Hf2AlGe4 (P-4m2)

The starting structure is a calculated one from the Alexandria database (agm003450703).

How was it computed?
Our DFT code relaxed the cell in r2SCAN, with our DFT code's soft PAW datasets, plane waves to 500 eV, Gaussian smearing of 0.1 eV. A copy was also relaxed with PBEsol (our DFT code), the machine-learned potential PET-OMat-S and the hybrid HSE06 (our DFT code).

Computing times, on virtual CPUs of a shared AMD EPYC server
Method | k-points | One run
r2SCAN (our DFT code) | 10×10×4 | 94 s on 1 CPU
r2SCAN (GPAW) | 10×10×4 | not given
PBEsol (our DFT code) | 10×10×4 | 55 s on 1 CPU
r2SCAN-L (VASP) | 10×10×4 | not given
r2SCAN+SOC (our DFT code) | 10×10×4 | 2.5 min on 2 CPUs
HSE06 (our DFT code) | 10×10×4 | 57 s on 8 CPUs
HISS (our DFT code) | 10×10×4 | 74 s on 8 CPUs
PET-OMat-S | n/a | under 1 s on 1 CPU
One run is the wall time to compute the 7-atom cell from scratch, at fixed geometry with those k-points, plus any analysis of its bands, orbitals and charges, which differs between methods.

HSE06 tends to make a metal's bands too wide and its moments too large, so a GGA is often nearer to measurement. The density of states is a broadened average over interpolated bands, and can be 20% or more from the value at the Fermi level itself.

Where are the atoms?
The crystal is tetragonal, P-4m2 (No. 115), with a = 3.745 Å, c = 9.297 Å. Its sites are Al 1a (0, 0, 0); Ge 1c (1/2, 1/2, 1/2), 1d (0, 0, 1/2), 2g (1/2, 0, 0.179); Hf 2g (0, 1/2, 0.267).

What is known of its stability?
At 0 K, PBEsol finds no imaginary vibration at the zone centre, though PET-OMat-S finds it unstable, with imaginary vibration in a supercell of 28 atoms (down to 29i cm⁻¹).

What does the calculation predict?
Property | Method and value
Formation energy (eV/atom) | r2SCAN gives −0.355, PBEsol gives −0.402, PET-OMat-S gives −0.315, HSE06 gives −0.366
Bulk modulus (GPa) | PBEsol gives 110, PET-OMat-S gives 97, HSE06 gives 109
Density of states within 0.4 eV of E_F (states/eV per atom) | r2SCAN gives 0.26, PBEsol gives 0.26, HSE06 gives 0.23
Shear modulus (GPa) | PBEsol gives 63, PET-OMat-S gives 50, HSE06 gives 61